Computed properties of HfWSe4 (P-3m1)

This crystal was built from HfTaSe4 (P-3m1; itself made from HfSe2 by substitution) by replacing Ta by W.

Method
r2SCAN+rVV10: meta-GGA DFT (our DFT code), gave the structure
rVV10: plane-wave DFT (our DFT code), relaxed for itself
LDA: plane-wave DFT (VASP), relaxed for itself
vdW-DF3-opt2: plane-wave DFT (Quantum ESPRESSO), relaxed for itself

Computing times, on virtual CPUs of a shared AMD EPYC server
Method | k-points | One run
r2SCAN+rVV10 (our DFT code) | 9×9×1 | 37 s on 2 CPUs
r2SCAN+rVV10 (VASP) | 9×9×1 | not given
rVV10 (our DFT code) | 9×9×1 | 47 s on 1 CPU
LDA (VASP) | 9×9×1 | not given
vdW-DF3-opt2 (Quantum ESPRESSO) | 9×9×1 | not given
r2SCAN+rVV10+SOC (our DFT code) | 9×9×1 | 50 s on 4 CPUs
HSE06 (VASP) | 5×5×1 | not given
HISS (our DFT code) | 5×5×1 | 76 s on 2 CPUs
One run is the wall time to compute the 12-atom cell from scratch, at fixed geometry with those k-points, plus any analysis of its bands, orbitals and charges, which differs between methods.

A machine-learned potential finds that this structure, once disturbed, distorts and gains at least 89 meV per atom. vdW-DF3-opt2 is a nonlocal van der Waals functional of the third generation, whose exchange and kernel were fitted together to molecular dimers.

Structure
Trigonal, P-3m1 (No. 164), with a = 3.571 Å, c = 24.694 Å
Se 2d (1/3, 2/3, 0.1842), 2d (2/3, 1/3, 0.3057), 2d (2/3, 1/3, 0.0593), 2d (1/3, 2/3, 0.4381)
Hf 2c (0, 0, 0.3720)
W 2c (0, 0, 0.1218)

Hf has 6 Se at 2.63 Å; W has 6 Se at 2.57 to 2.58 Å.

Properties
Property | r2SCAN+rVV10 | rVV10 | LDA | vdW-DF3-opt2
Formation energy (eV/atom) | −0.864 | −0.684 | −0.770 | −0.786
Volume per atom (Å³) | 22.73 | 23.41 | 20.88 | 22.19
Bulk modulus (GPa) | 39 | 39 | n/a | n/a
Shear modulus (GPa) | 29 | 26 | n/a | n/a
Highest TO phonon at Γ (cm⁻¹) | n/a | 236 | n/a | n/a

It has no band gap in r2SCAN+rVV10.

Stability
At 0 K, rVV10 finds no imaginary vibration at the zone centre.